Relaxed structures: Ga4Te2SeS

In Ga4Te2SeS, every Ga atom was replaced by Al or In. Each began in the structure of Ga4Te2SeS, and the atoms and the lattice relaxed within its symmetry.

Al4Te2SeS (P3m1), held on the lattice of Ga4Te2SeS, relaxed in PBE+D3(BJ) (VASP):
{"group": "P3m1", "cell": {"a": 3.894, "c": 16.111}, "sites": [["Al", "1a", 0, 0, 0.1726], ["Al", "1a", 0, 0, 0.3304], ["Al", "1c", "2/3", "1/3", 0.6813], ["Al", "1c", "2/3", "1/3", 0.8391], ["S", "1a", 0, 0, 0.8938], ["Se", "1c", "2/3", "1/3", 0.398], ["Te", "1a", 0, 0, 0.5967], ["Te", "1c", "2/3", "1/3", 0.0881]]}
